Relaxed structures from a DFT study of C on As's site in As2Te3 (C2/m)

They can include metastable forms and reference structures, such as a clean host or a free molecule. Learned potentials proposed many of the starting structures, and made any amorphous part.

A periodic cell (As19CTe30, charge -1), relaxed in r2SCAN+rVV10 with forces of up to 0.16 eV/Å left:
50
Lattice="-0.8559 0 9.9521 7.3066 -10.0542 0.0239 7.3066 10.0542 0.0239" pbc="T T T"
Te 5.432 -6.066 0.42
Te 5.41 -2.041 0.409
Te 12.646 0.002 0.372
Te 5.405 2.044 0.406
Te 5.426 6.073 0.418
As 2.838 -2.036 1.388
As 10.101 0.003 1.386
As 2.834 2.04 1.387
As 10.196 -4.026 1.453
As 10.2 4.033 1.456
Te 7.42 0.004 2.732
Te 7.557 -8.323 2.849
Te 7.476 -4.136 2.791
Te 7.476 4.145 2.784
Te 7.557 8.327 2.845
Te 3.651 -4 3.383
Te 10.882 -1.992 3.387
Te 3.351 0.004 3.434
Te 10.879 2 3.393
Te 3.65 4.007 3.378
C 1.245 0.002 3.499
As 8.417 -2.025 4.208
As 8.413 2.032 4.208
As 8.514 -6.09 4.308
As 8.512 6.093 4.304
As 5.298 -6.032 5.785
As 5.319 -1.982 5.796
As 12.613 0 5.835
As 5.312 1.988 5.792
As 5.288 6.037 5.777
Te 10.125 -4.03 6.6
Te 2.827 -1.992 6.615
Te 10.135 0.009 6.58
Te 2.822 1.996 6.618
Te 10.132 4.034 6.6
Te 6.315 -3.998 7.219
Te 6.304 4.007 7.215
Te 6.3 -8.041 7.279
Te 6.366 0.005 7.269
Te 6.296 8.041 7.278
As 3.581 -3.99 8.537
As 3.576 3.991 8.539
As 10.89 -2.009 8.608
As 10.895 2.013 8.611
As 3.679 0 8.705
Te 8.367 -6.02 9.616
Te 8.336 -2.047 9.614
Te 1.11 0.001 9.585
Te 8.338 2.058 9.614
Te 8.372 6.023 9.614

A periodic cell (As19CTe30, charge +1), relaxed in r2SCAN+rVV10 with forces of up to 0.13 eV/Å left:
50
Lattice="-0.8559 0 9.9521 7.3066 -10.0542 0.0239 7.3066 10.0542 0.0239" pbc="T T T"
Te 5.416 -6.056 0.405
Te 5.345 -2.014 0.396
Te 12.642 0.004 0.365
Te 5.339 2.027 0.388
Te 5.411 6.063 0.395
As 2.827 -2.068 1.342
As 2.822 2.072 1.333
As 10.099 0.002 1.428
As 10.182 -4.01 1.46
As 10.183 4.018 1.458
Te 7.423 0.006 2.715
Te 7.505 -4.111 2.816
Te 7.501 4.118 2.809
Te 7.509 -8.28 3.027
Te 7.511 8.277 3.003
Te 3.7 -3.972 3.317
C 1.261 -0.001 3.318
Te 3.706 3.976 3.311
Te 10.898 -2.026 3.429
Te 3.304 0.005 3.421
Te 10.895 2.034 3.43
As 8.423 -2.003 4.22
As 8.419 2.013 4.224
As 8.635 6.034 4.347
As 8.648 -6.027 4.355
As 5.29 -6.039 5.769
As 12.526 0.006 5.773
As 5.283 6.043 5.759
As 5.397 -1.992 5.873
As 5.385 1.994 5.868
Te 10.097 -4.049 6.584
Te 2.882 -2.008 6.579
Te 10.065 0.009 6.63
Te 2.87 2.003 6.571
Te 10.107 4.062 6.595
Te 6.259 -8.055 7.247
Te 6.256 8.054 7.238
Te 6.334 -4.065 7.306
Te 6.321 4.068 7.299
Te 6.338 0.004 7.436
As 3.58 -4.044 8.519
As 3.566 4.05 8.502
As 10.889 -1.983 8.626
As 3.581 0 8.599
As 10.888 1.998 8.625
Te 1.026 -0.002 9.529
Te 8.362 -6.003 9.581
Te 8.369 6.011 9.58
Te 8.35 -2.017 9.656
Te 8.35 2.024 9.658

A periodic cell (As19CTe30, net moment 1 μB), relaxed in r2SCAN+rVV10 with forces of up to 0.11 eV/Å left:
50
Lattice="-0.8559 0 9.9521 7.3066 -10.0542 0.0239 7.3066 10.0542 0.0239" pbc="T T T"
Te 5.42 -6.041 0.416
Te 5.381 -2.006 0.412
Te 12.643 0.003 0.369
Te 5.379 2.017 0.409
Te 5.421 6.049 0.413
As 2.845 -2.026 1.373
As 10.102 0.003 1.425
As 2.844 2.029 1.371
As 10.191 -4.045 1.465
As 10.19 4.051 1.472
Te 7.432 0.005 2.749
Te 7.492 -8.271 2.838
Te 7.477 -4.116 2.792
Te 7.474 4.123 2.787
Te 7.489 8.278 2.828
Te 3.641 -3.977 3.374
Te 10.903 -2.022 3.419
C 1.187 0.001 3.399
Te 3.269 0.002 3.447
Te 10.902 2.031 3.425
Te 3.644 3.982 3.369
As 8.438 -2.026 4.229
As 8.436 2.033 4.23
As 8.516 -6.113 4.287
As 8.508 6.12 4.28
As 5.311 -6.028 5.788
As 12.561 0.004 5.793
As 5.302 6.037 5.781
As 5.393 -1.987 5.863
As 5.387 1.99 5.86
Te 10.127 -4.052 6.601
Te 2.884 -1.996 6.587
Te 10.095 0.004 6.627
Te 2.877 1.999 6.585
Te 10.134 4.06 6.604
Te 6.282 -8.052 7.258
Te 6.347 -4.036 7.297
Te 6.34 4.04 7.29
Te 6.279 8.055 7.255
Te 6.383 0.002 7.386
As 3.576 -4.007 8.536
As 3.572 4.011 8.53
As 10.884 -2.013 8.621
As 3.637 0.003 8.626
As 10.884 2.021 8.618
Te 1.078 0.001 9.544
Te 8.364 -6.023 9.596
Te 8.345 -2.03 9.648
Te 8.348 2.04 9.649
Te 8.368 6.024 9.595

A periodic cell (As19CTe30, charge -1), relaxed in r2SCAN+rVV10:
50
Lattice="-0.8559 0 9.9521 7.3066 -10.0542 0.0239 7.3066 10.0542 0.0239" pbc="T T T"
Te 5.588 -2.022 0.35
Te 5.586 2.023 0.346
Te 5.421 -6.12 0.378
Te 12.716 -0.001 0.379
Te 5.421 6.122 0.38
As 3.119 2.022 1.349
As 10.137 -4.008 1.402
As 3.121 -2.024 1.356
As 10.136 4.006 1.402
As 10.213 0 1.492
Te 7.457 -4.031 2.698
Te 7.468 0 2.717
Te 7.453 4.031 2.695
Te 7.57 -8.127 2.829
Te 7.569 8.126 2.823
Te 3.712 -4.026 3.419
Te 10.937 -2.001 3.44
Te 3.91 0 3.414
Te 10.935 2.001 3.441
Te 3.717 4.024 3.42
As 8.536 -6.096 4.243
As 8.427 -2.033 4.209
As 8.423 2.033 4.206
As 8.53 6.094 4.241
As 1.404 -0.002 4.291
As 5.125 -1.918 5.707
As 12.412 0.001 5.706
As 5.123 1.922 5.703
As 5.247 5.993 5.746
As 5.255 -5.995 5.754
Te 10.094 -4.061 6.635
Te 10.098 4.06 6.632
Te 2.567 -1.852 6.686
Te 9.957 0 6.676
Te 2.562 1.852 6.682
Te 6.202 -8.098 7.201
Te 6.289 -3.947 7.164
Te 6.284 3.948 7.158
Te 6.195 8.094 7.196
Te 6.002 0.001 7.26
C 2.753 0.001 7.765
As 10.849 -1.989 8.543
As 10.854 1.987 8.544
As 3.82 -4.053 8.745
As 3.82 4.054 8.748
Te 1.364 0 9.4
Te 8.353 -2.023 9.639
Te 8.355 2.019 9.635
Te 8.507 -6.06 9.675
Te 8.506 6.057 9.676

A periodic cell (As19CTe30, charge +1), relaxed in r2SCAN+rVV10:
50
Lattice="-0.8559 0 9.9521 7.3066 -10.0542 0.0239 7.3066 10.0542 0.0239" pbc="T T T"
Te 5.374 -6.132 0.401
Te 5.647 -2.151 0.412
Te 12.645 0 0.398
Te 5.646 2.151 0.405
Te 5.378 6.133 0.398
As 10.098 -3.979 1.402
As 3.127 -2.046 1.374
As 3.129 2.04 1.366
As 10.092 3.977 1.398
As 10.129 0 1.475
Te 7.363 -4.043 2.642
Te 7.358 4.042 2.637
Te 7.518 -8.093 2.711
Te 7.387 -0.002 2.65
Te 7.51 8.092 2.709
Te 3.809 -0.001 3.316
Te 3.627 -4.003 3.437
Te 10.838 -2.003 3.438
Te 10.834 2.005 3.439
Te 3.636 3.996 3.438
As 8.422 -6.077 4.195
As 8.322 -2.024 4.163
As 1.312 -0.002 4.16
As 8.319 2.022 4.16
As 8.41 6.073 4.192
As 5.358 -6.044 5.782
As 12.639 0.003 5.777
As 5.343 6.044 5.777
As 5.319 -1.983 5.893
As 5.306 1.987 5.881
Te 2.786 -1.913 6.518
Te 2.776 1.911 6.523
Te 10.17 -4.048 6.601
Te 10.165 0.002 6.612
Te 10.184 4.052 6.597
Te 6.289 -8.067 7.293
Te 6.33 -4.029 7.28
Te 6.323 4.029 7.265
Te 6.287 8.067 7.285
C 3.112 -0.001 7.62
Te 5.319 0.004 7.951
As 10.871 -1.951 8.546
As 10.871 1.953 8.55
As 3.715 -4.165 8.688
As 3.714 4.166 8.687
Te 1.707 -0.003 9.28
Te 8.452 -6.032 9.647
Te 8.34 -1.981 9.592
Te 8.338 1.979 9.587
Te 8.452 6.03 9.645

A periodic cell (As19CTe30, atomic moments summing to 0.5 μB), relaxed in r2SCAN+rVV10:
50
Lattice="-0.8559 0 9.9521 7.3066 -10.0542 0.0239 7.3066 10.0542 0.0239" pbc="T T T"
Te 5.391 -6.128 0.374
Te 5.62 -2.111 0.367
Te 12.7 0.002 0.361
Te 5.62 2.107 0.36
Te 5.395 6.128 0.373
As 10.101 -3.976 1.372
As 3.113 -2.05 1.371
As 3.113 2.042 1.364
As 10.096 3.976 1.369
As 10.184 0 1.461
Te 7.452 -0.003 2.645
Te 7.412 -4.036 2.667
Te 7.405 4.03 2.663
Te 7.583 -8.13 2.771
Te 7.582 8.13 2.772
Te 3.883 -0.001 3.285
Te 3.696 -4.002 3.423
Te 10.882 -1.998 3.416
Te 10.879 1.999 3.415
Te 3.704 3.991 3.42
As 8.507 -6.101 4.204
As 8.363 -2.016 4.158
As 1.41 0 4.22
As 8.36 2.013 4.156
As 8.498 6.094 4.201
As 5.326 -6.029 5.783
As 12.594 0.002 5.766
As 5.314 6.021 5.767
As 5.18 -1.935 5.863
As 5.17 1.928 5.858
Te 10.137 -4.052 6.589
Te 2.631 -1.923 6.559
Te 10.115 0 6.608
Te 2.622 1.919 6.559
Te 10.146 4.054 6.588
Te 6.297 -3.979 7.21
Te 6.295 3.977 7.194
Te 6.257 -8.081 7.277
Te 6.25 8.075 7.263
C 2.987 -0.001 7.635
Te 5.32 -0.002 7.845
As 10.862 -1.963 8.53
As 10.864 1.963 8.53
As 3.736 -4.15 8.698
As 3.739 4.149 8.696
Te 1.61 -0.004 9.332
Te 8.465 -6.039 9.637
Te 8.335 -1.991 9.598
Te 8.335 1.985 9.592
Te 8.462 6.034 9.637

A periodic cell (As19CTe30, charge +1), relaxed in r2SCAN+rVV10 with forces of up to 0.14 eV/Å left:
50
Lattice="-0.8559 0 9.9521 7.3066 -10.0542 0.0239 7.3066 10.0542 0.0239" pbc="T T T"
Te 5.443 -6.047 0.302
Te 5.374 -1.985 0.277
Te 12.688 -0.043 0.405
Te 5.271 2.094 0.486
Te 5.366 6.095 0.529
As 2.928 -2.094 1.34
As 2.424 2.164 1.335
As 10.116 -0.09 1.354
As 10.105 -3.985 1.461
As 10.209 3.907 1.482
Te 7.27 -3.931 2.512
Te 7.232 -8.008 2.575
Te 7.356 0.055 2.585
Te 7.518 4.039 2.768
Te 3.761 -4.05 3.318
Te 10.907 1.988 3.393
Te 3.299 4.046 3.445
Te 7.79 8.333 3.374
Te 10.7 -2.017 3.455
Te 3.483 0.206 3.634
As 8.051 -5.981 4.068
As 8.177 -1.986 4.117
As 8.402 1.949 4.184
C 2.139 -1.062 4.438
As 8.641 5.875 4.379
As 5.167 -6.037 5.646
As 5.143 -1.864 5.629
As 12.7 -0.024 5.814
As 5.351 2.093 5.833
As 5.521 6.032 5.878
Te 2.526 -1.854 6.367
Te 10.299 -4.019 6.555
Te 10.196 -0.052 6.575
Te 2.848 2.133 6.643
Te 10.01 3.981 6.627
Te 6.144 -3.928 7.053
Te 6.296 -7.983 7.17
Te 6.261 -0.024 7.192
Te 6.39 4.017 7.428
Te 6.385 8.087 7.402
As 3.56 -4.197 8.534
As 10.922 -2.088 8.595
As 10.893 1.869 8.563
As 3.621 4.076 8.606
As 3.566 0.247 8.693
Te 8.327 -5.901 9.512
Te 8.353 -2.03 9.544
Te 0.994 0.073 9.586
Te 8.37 1.973 9.604
Te 8.365 6.06 9.687

A periodic cell (As19CTe30, net moment 1 μB), relaxed in r2SCAN+rVV10 with forces of up to 0.20 eV/Å left:
50
Lattice="-0.8559 0 9.9521 7.3066 -10.0542 0.0239 7.3066 10.0542 0.0239" pbc="T T T"
Te 5.416 -5.996 0.338
Te 5.335 -1.964 0.358
Te 12.715 -0.009 0.419
Te 5.279 2.045 0.482
Te 5.397 6.086 0.499
As 10.162 -0.041 1.387
As 10.155 3.961 1.426
As 10.152 -4.005 1.504
As 2.903 -2.024 1.471
As 2.45 2.082 1.48
Te 7.374 -3.911 2.65
Te 7.264 -7.974 2.703
Te 7.419 0.023 2.653
Te 7.479 4.012 2.718
Te 3.719 -4.045 3.341
Te 7.701 8.248 3.339
Te 10.905 2.033 3.379
Te 10.852 -1.978 3.457
Te 3.47 0.033 3.537
Te 3.401 4.053 3.469
As 8.17 -5.97 4.163
As 8.351 -1.959 4.201
As 8.418 1.973 4.188
As 8.574 5.859 4.318
C 1.949 -0.994 4.498
As 5.104 -1.909 5.597
As 5.225 -6.009 5.735
As 12.673 0.023 5.829
As 5.277 2.068 5.802
As 5.396 6.017 5.846
Te 2.495 -1.846 6.385
Te 10.218 -4.007 6.622
Te 10.196 0 6.61
Te 2.793 2.117 6.645
Te 10.047 3.989 6.624
Te 6.147 -3.884 7.122
Te 6.198 -0.024 7.175
Te 6.31 -7.974 7.256
Te 6.344 8.063 7.341
Te 6.346 4.004 7.351
As 3.51 -4.144 8.616
As 10.916 -2.069 8.615
As 10.9 1.942 8.582
As 3.579 4.018 8.644
As 3.505 0.2 8.708
Te 8.331 -5.924 9.6
Te 8.367 -2.008 9.604
Te 8.373 1.982 9.602
Te 0.951 0.06 9.673
Te 8.312 6.064 9.677

A periodic cell (As19CTe30, charge -1), relaxed in r2SCAN+rVV10 with forces of up to 0.14 eV/Å left:
50
Lattice="-0.8559 0 9.9521 7.3066 -10.0542 0.0239 7.3066 10.0542 0.0239" pbc="T T T"
Te 5.413 -6.081 0.413
Te 5.384 -2.043 0.422
Te 12.621 -0.02 0.355
Te 5.368 2.023 0.413
Te 5.396 6.051 0.405
As 10.167 -4.052 1.444
As 2.815 -2.04 1.389
As 10.079 -0.006 1.384
As 2.79 2.007 1.364
As 10.183 4.023 1.456
Te 7.408 -0.005 2.739
Te 7.484 -8.343 2.783
Te 7.437 -4.139 2.778
Te 7.447 4.114 2.78
Te 7.495 8.304 2.781
Te 3.597 -4 3.397
Te 10.859 -2.02 3.374
Te 3.26 -0.013 3.435
Te 10.877 1.99 3.389
Te 3.586 3.974 3.376
C 1.154 -0.017 3.463
As 8.395 -2.04 4.208
As 8.411 2.017 4.212
As 8.438 -6.123 4.266
As 8.443 6.093 4.274
As 5.295 -6.05 5.794
As 5.355 -1.99 5.817
As 12.583 -0.015 5.814
As 5.339 1.973 5.81
As 5.258 6.014 5.77
Te 10.097 -4.054 6.594
Te 2.851 -2.008 6.606
Te 10.113 -0.011 6.582
Te 2.836 1.974 6.599
Te 10.132 4.033 6.602
Te 6.323 -4.019 7.24
Te 6.298 4.003 7.232
Te 6.286 -8.068 7.276
Te 6.382 -0.003 7.306
Te 6.27 8.021 7.255
As 3.569 -4.001 8.549
As 3.546 3.975 8.537
As 10.863 -2.026 8.598
As 10.872 2.002 8.605
As 3.664 -0.015 8.686
Te 8.333 -6.039 9.591
Te 8.313 -2.056 9.619
Te 1.092 -0.029 9.554
Te 8.318 2.047 9.617
Te 8.355 6.006 9.602

A periodic cell (As19CTe30, charge -1), relaxed in r2SCAN+rVV10 with forces of up to 0.18 eV/Å left:
50
Lattice="-0.8559 0 9.9521 7.3066 -10.0542 0.0239 7.3066 10.0542 0.0239" pbc="T T T"
Te 12.741 -0.003 0.366
Te 5.488 -6.044 0.461
Te 5.432 -2.011 0.49
Te 5.422 2.013 0.493
Te 5.477 6.029 0.462
As 2.854 -2.052 1.406
As 10.206 -0.002 1.426
As 2.844 2.042 1.408
As 10.247 -4.046 1.503
As 10.261 4.038 1.506
Te 7.494 -8.313 2.808
Te 7.488 -4.083 2.805
Te 7.522 0.001 2.752
Te 7.499 4.083 2.799
Te 7.5 8.297 2.807
Te 3.617 -3.985 3.448
Te 10.986 -2.025 3.44
C 1.16 -0.007 3.409
Te 10.994 2.016 3.444
Te 3.599 3.98 3.443
Te 3.249 -0.002 3.459
As 8.518 -2.007 4.24
As 8.521 2.009 4.237
As 8.438 -6.077 4.291
As 8.454 6.068 4.289
As 5.402 -6.015 5.837
As 5.388 6.007 5.829
As 5.465 -1.967 5.896
As 12.689 -0.012 5.861
As 5.452 1.966 5.896
Te 10.21 -4.059 6.629
Te 2.958 -1.993 6.62
Te 10.209 -0.003 6.643
Te 2.944 1.98 6.619
Te 10.225 4.054 6.63
Te 6.373 -8.042 7.298
Te 6.426 -3.999 7.306
Te 6.413 3.999 7.303
Te 6.371 8.022 7.298
Te 6.484 0.003 7.394
As 3.651 -3.984 8.584
As 10.959 -2.041 8.635
As 10.973 2.028 8.633
As 3.635 3.976 8.586
As 3.712 0 8.703
Te 8.411 -6.012 9.61
Te 1.143 -0.008 9.568
Te 8.426 5.997 9.606
Te 8.413 -2.041 9.659
Te 8.429 2.038 9.659

A periodic cell (As39CTe60, charge +1), relaxed in r2SCAN+rVV10:
100
Lattice="-14.6132 0 -0.0479 -6.4507 10.0542 -9.9761 -6.4507 -10.0542 -9.9761" pbc="T T T"
Te -14.813 0.015 -19.6
As -17.368 -0.029 -18.55
Te -19.962 -0.019 -17.087
Te -12.755 2.095 -17.145
Te -16.411 -1.993 -16.631
Te -12.388 -1.751 -16.577
Te -16.452 2.03 -16.615
Te -23.87 -0.013 -16.439
As -18.843 -2.01 -15.563
As -18.903 1.995 -15.58
As -11.717 3.999 -15.633
C -10.745 -1.096 -15.507
As -11.448 -4.255 -15.423
As -22.347 -1.948 -14.397
As -15.118 4.01 -14.39
As -15.043 -4.028 -14.32
As -15.057 -0.016 -14.347
As -22.382 2.021 -14.333
Te -10.358 -1.884 -13.6
Te -10.279 -6.063 -13.374
Te -17.512 -4.028 -13.355
Te -17.511 -0.012 -13.343
Te -10.204 2.033 -13.25
Te -17.554 4.005 -13.329
Te -10.238 6.025 -13.272
Te -21.339 -3.991 -12.918
Te -21.295 -0.018 -12.861
Te -14.013 2.014 -12.858
Te -21.319 4.05 -12.853
Te -14.066 6.04 -12.877
Te -13.987 -6.029 -12.815
Te -13.997 -2.006 -12.805
As -16.619 5.991 -11.464
As -16.634 -2.033 -11.388
As -16.61 1.979 -11.41
As -9.333 4.021 -11.403
As -9.3 7.995 -11.365
As -9.353 -8.123 -11.35
As -16.608 -6.062 -11.345
As -9.314 0.119 -11.275
As -9.354 -4.077 -11.249
Te -19.186 -6.016 -10.354
Te -11.896 -8.061 -10.304
Te -11.898 -3.998 -10.266
Te -19.168 -2.048 -10.323
Te -11.854 0.029 -10.271
Te -19.165 1.988 -10.347
Te -11.86 4.037 -10.291
Te -19.162 6.027 -10.317
Te -11.859 8.026 -10.302
Te -15.657 -0.016 -9.665
Te -15.648 4.02 -9.695
Te -15.674 8.042 -9.698
Te -15.698 -8.051 -9.637
Te -8.388 -5.995 -9.645
Te -15.661 -4.03 -9.626
Te -8.374 -2.031 -9.597
Te -8.35 2.013 -9.611
Te -8.31 6.075 -9.591
As -18.183 8.007 -8.692
As -18.51 -8.019 -8.617
As -18.208 -0.012 -8.617
As -18.163 3.984 -8.577
As -10.856 6.056 -8.562
As -10.979 -6.059 -8.519
As -18.192 -4.018 -8.544
As -10.912 -1.989 -8.524
As -10.927 2.074 -8.516
Te -13.509 -6.033 -7.089
Te -6.224 -3.986 -7.114
Te -13.503 -1.985 -7.054
Te -6.201 -0.02 -7.1
Te -13.475 2.04 -7.102
Te -13.479 6.052 -7.11
Te -6.164 3.959 -7.04
Te -17.257 1.969 -6.673
Te -17.23 5.963 -6.663
Te -17.373 -6.088 -6.62
Te -9.992 -4.025 -6.608
Te -17.302 -2.028 -6.638
Te -9.967 0.013 -6.597
Te -9.959 4.037 -6.628
As -5.157 -2.018 -5.602
As -5.073 1.939 -5.557
As -12.407 4.062 -5.59
As -12.404 -3.977 -5.527
As -12.4 0.014 -5.549
As -15.991 -4.038 -4.431
As -8.709 -1.994 -4.435
As -15.936 0.006 -4.39
As -8.631 2.021 -4.372
As -15.978 4.038 -4.444
Te -11.147 -2.016 -3.41
Te -11.076 2.026 -3.351
Te -3.777 -0.02 -3.333
Te -14.884 -2.026 -2.905
Te -7.59 -0.011 -2.884
Te -14.881 2.031 -2.894
As -10.162 0.082 -1.395
Te -12.76 -0.019 -0.385

A periodic cell (As39CTe60, charge -1), relaxed in r2SCAN+rVV10 with forces of up to 0.11 eV/Å left:
100
Lattice="-14.6132 0 -0.0479 -6.4507 10.0542 -9.9761 -6.4507 -10.0542 -9.9761" pbc="T T T"
Te -14.826 -0.003 -19.662
As -17.369 0.012 -18.585
Te -19.989 0.007 -17.094
Te -12.545 -1.707 -16.999
Te -12.522 1.723 -17.017
Te -16.445 -2.002 -16.667
Te -24.016 -0.013 -16.688
Te -16.44 1.992 -16.659
C -11.511 0.005 -16.343
As -18.867 -1.997 -15.608
As -18.857 2.025 -15.603
As -11.529 -3.893 -15.498
As -11.499 3.932 -15.501
As -15.097 -4.016 -14.375
As -22.397 -1.996 -14.392
As -15.093 -0.013 -14.396
As -22.398 1.963 -14.384
As -15.083 4.001 -14.367
Te -17.533 -4.006 -13.368
Te -17.529 -0.005 -13.372
Te -17.532 3.999 -13.379
Te -10.245 6.004 -13.35
Te -10.228 -6.014 -13.34
Te -10.213 -1.951 -13.322
Te -10.215 1.952 -13.318
Te -14.017 -6.022 -12.866
Te -21.32 -4.011 -12.911
Te -14.022 -2.011 -12.87
Te -21.295 -0.016 -12.86
Te -14.022 1.997 -12.861
Te -21.326 3.99 -12.906
Te -14.01 6.017 -12.86
As -9.323 -8.028 -11.399
As -16.623 -6.05 -11.405
As -9.339 -3.972 -11.44
As -16.62 -2.022 -11.402
As -16.622 1.995 -11.407
As -9.354 3.941 -11.439
As -16.637 6.013 -11.417
As -9.348 8.007 -11.402
As -9.276 -0.01 -11.347
Te -19.182 -6.013 -10.364
Te -19.198 5.996 -10.378
Te -11.875 -8.025 -10.341
Te -11.854 -4.001 -10.322
Te -19.164 -2.016 -10.312
Te -11.836 -0.008 -10.307
Te -19.172 2.009 -10.316
Te -11.869 3.989 -10.331
Te -11.889 8.027 -10.343
Te -15.641 -8.049 -9.703
Te -8.34 -6.058 -9.677
Te -15.66 -4.03 -9.689
Te -15.649 0.004 -9.689
Te -15.672 4.034 -9.69
Te -8.354 6.062 -9.676
Te -15.656 8.053 -9.7
Te -8.329 -2.026 -9.647
Te -8.331 2.026 -9.645
As -18.212 -8.039 -8.683
As -18.222 8.044 -8.688
As -10.879 -6.024 -8.609
As -18.215 -4.04 -8.591
As -10.878 -2.001 -8.575
As -18.211 0.013 -8.601
As -10.886 2.02 -8.58
As -18.229 4.057 -8.591
As -10.885 6.045 -8.612
Te -13.488 -6.022 -7.14
Te -6.154 -4.114 -7.055
Te -13.478 -2.003 -7.14
Te -6.166 0.01 -7.087
Te -13.486 2.02 -7.147
Te -6.178 4.14 -7.056
Te -13.508 6.046 -7.141
Te -17.282 -6.099 -6.694
Te -9.953 -4.039 -6.663
Te -17.27 -2.038 -6.681
Te -17.284 2.033 -6.679
Te -9.976 4.037 -6.665
Te -17.299 6.074 -6.673
Te -9.964 0.003 -6.646
As -12.387 -4.018 -5.638
As -5.075 -2.024 -5.58
As -12.4 0.013 -5.627
As -5.096 2.057 -5.588
As -12.416 4.045 -5.643
As -15.966 -4.053 -4.44
As -8.626 -2.03 -4.393
As -15.958 -0.018 -4.432
As -8.628 2.011 -4.395
As -15.958 4.026 -4.435
Te -11.074 -2.017 -3.4
Te -3.797 0.003 -3.401
Te -11.075 2.024 -3.395
Te -14.883 -2.033 -2.929
Te -7.545 -0.001 -2.903
Te -14.877 1.99 -2.922
As -10.166 -0.01 -1.453
Te -12.734 -0.015 -0.442

A periodic cell (As19CTe30, charge -1), relaxed in r2SCAN+rVV10 with forces of up to 0.17 eV/Å left:
50
Lattice="-0.8559 0 9.9521 7.3066 -10.0542 0.0239 7.3066 10.0542 0.0239" pbc="T T T"
Te 5.452 -6.055 0.438
Te 5.439 -2.04 0.427
Te 12.646 -0.009 0.397
Te 5.433 2.027 0.428
Te 5.438 6.052 0.441
As 2.871 -2.051 1.415
As 10.091 -0.002 1.427
As 2.853 2.028 1.405
As 10.205 -4.037 1.503
As 10.215 4.025 1.476
Te 7.497 -4.16 2.833
Te 7.409 -0.007 2.762
Te 7.487 4.143 2.789
Te 7.596 -8.332 2.877
Te 7.592 8.31 2.855
Te 3.678 -4.02 3.408
Te 10.898 -2 3.43
Te 10.893 1.99 3.428
Te 3.69 4.001 3.409
Te 3.37 -0.012 3.462
C 1.264 -0.016 3.585
As 8.435 -2.034 4.239
As 8.425 2.034 4.219
As 8.56 -6.131 4.348
As 8.537 6.099 4.319
As 5.317 -6.048 5.8
As 5.311 -1.982 5.802
As 5.311 1.992 5.816
As 5.285 6.035 5.794
As 12.652 -0.01 5.853
Te 10.119 -4.035 6.631
Te 2.835 -2.002 6.638
Te 10.165 -0.006 6.632
Te 2.833 1.985 6.637
Te 10.148 4.023 6.62
Te 6.336 -4.019 7.241
Te 6.319 4.027 7.248
Te 6.31 -8.05 7.307
Te 6.386 -0.003 7.272
Te 6.3 8.029 7.3
As 3.597 -3.99 8.545
As 10.889 -2.025 8.648
As 10.907 2.013 8.642
As 3.584 3.983 8.566
As 3.719 -0.004 8.709
Te 8.37 -6.029 9.642
Te 8.341 -2.054 9.638
Te 1.144 -0.01 9.608
Te 8.352 2.041 9.627
Te 8.386 6.015 9.626

A periodic cell (As39CTe60, charge -1), relaxed in r2SCAN+rVV10 with forces of up to 0.11 eV/Å left:
100
Lattice="-14.6132 0 -0.0479 -6.4507 10.0542 -9.9761 -6.4507 -10.0542 -9.9761" pbc="T T T"
Te -14.795 -0.004 -19.638
As -17.342 0.013 -18.563
Te -19.958 0.006 -17.07
Te -12.51 -1.707 -16.974
Te -12.492 1.716 -16.984
Te -23.983 -0.017 -16.659
Te -16.41 -2.005 -16.647
Te -16.407 1.993 -16.641
C -11.48 0.001 -16.267
As -18.829 -1.997 -15.586
As -18.82 2.023 -15.578
As -11.497 -3.887 -15.477
As -11.462 3.913 -15.472
As -15.08 -4.019 -14.357
As -22.381 -1.999 -14.38
As -15.065 -0.013 -14.374
As -22.382 1.96 -14.37
As -15.058 3.997 -14.348
Te -17.505 3.998 -13.358
Te -10.209 -6.013 -13.32
Te -17.515 -4.008 -13.347
Te -10.194 -1.949 -13.297
Te -17.5 -0.007 -13.348
Te -10.197 1.941 -13.293
Te -10.219 6.002 -13.327
Te -21.301 -4.01 -12.892
Te -21.308 3.983 -12.885
Te -13.993 -6.024 -12.847
Te -13.994 -2.016 -12.85
Te -21.283 -0.019 -12.845
Te -13.996 1.995 -12.836
Te -13.987 6.014 -12.841
As -9.293 -8.033 -11.383
As -16.598 -6.05 -11.384
As -9.317 -3.976 -11.423
As -16.594 -2.024 -11.383
As -16.598 1.994 -11.387
As -9.335 3.936 -11.422
As -16.609 6.013 -11.391
As -9.313 8.011 -11.379
As -9.253 -0.013 -11.315
Te -19.174 5.999 -10.354
Te -11.849 -8.028 -10.32
Te -19.161 -6.016 -10.34
Te -11.833 -3.998 -10.298
Te -19.14 -2.019 -10.287
Te -11.81 -0.009 -10.273
Te -19.148 2.008 -10.289
Te -11.845 3.99 -10.305
Te -11.86 8.025 -10.321
Te -15.617 -8.049 -9.682
Te -8.314 -6.06 -9.664
Te -15.636 -4.034 -9.67
Te -15.627 0.001 -9.669
Te -15.647 4.029 -9.67
Te -8.332 6.053 -9.658
Te -15.632 8.05 -9.679
Te -8.303 -2.027 -9.631
Te -8.313 2.025 -9.626
As -18.191 -8.048 -8.655
As -18.197 8.046 -8.66
As -10.852 -6.023 -8.596
As -18.192 -4.046 -8.566
As -10.851 -2.002 -8.551
As -18.188 0.012 -8.574
As -10.863 2.026 -8.557
As -18.205 4.059 -8.569
As -10.859 6.049 -8.592
Te -13.456 -6.024 -7.112
Te -13.442 -2.003 -7.113
Te -6.143 0.006 -7.056
Te -13.455 2.019 -7.119
Te -13.474 6.043 -7.113
Te -6.125 -4.123 -7.027
Te -6.149 4.137 -7.035
Te -17.248 -6.104 -6.672
Te -17.243 -2.042 -6.655
Te -17.258 2.035 -6.651
Te -17.266 6.073 -6.65
Te -9.924 -4.043 -6.641
Te -9.928 0.004 -6.627
Te -9.947 4.037 -6.641
As -12.354 -4.019 -5.609
As -5.047 -2.035 -5.552
As -12.361 0.015 -5.598
As -5.071 2.06 -5.563
As -12.384 4.042 -5.612
As -15.941 -4.058 -4.422
As -8.606 -2.032 -4.376
As -15.94 -0.019 -4.409
As -8.61 2.008 -4.373
As -15.94 4.027 -4.418
Te -11.05 -2.019 -3.373
Te -3.778 -0.002 -3.377
Te -11.052 2.018 -3.367
Te -14.854 -2.036 -2.909
Te -7.523 -0.007 -2.879
Te -14.852 1.992 -2.904
As -10.134 -0.01 -1.431
Te -12.705 -0.015 -0.412
